Relaxed structures: Ge2SeTe

In a sheet of Ge2SeTe, every Ge atom was replaced by Cd, Sn or Pb. Each began in the structure of Ge2SeTe, and the atoms and the in-plane lattice relaxed within its symmetry.

A sheet of Ge2SeTe, relaxed in rev-vdW-DF2 (VASP):
8
Lattice="4.0884 0 0 0 4.2895 0 0 0 21.7955" pbc="T T F"
Se 3.066 1.058 6.516
Ge 1.022 3.623 6.6
Ge 3.066 1.264 9.081
Te 1.022 3.244 9.364
Te 3.066 1.045 12.431
Ge 1.022 3.026 12.715
Ge 3.066 0.667 15.196
Se 1.022 3.231 15.279
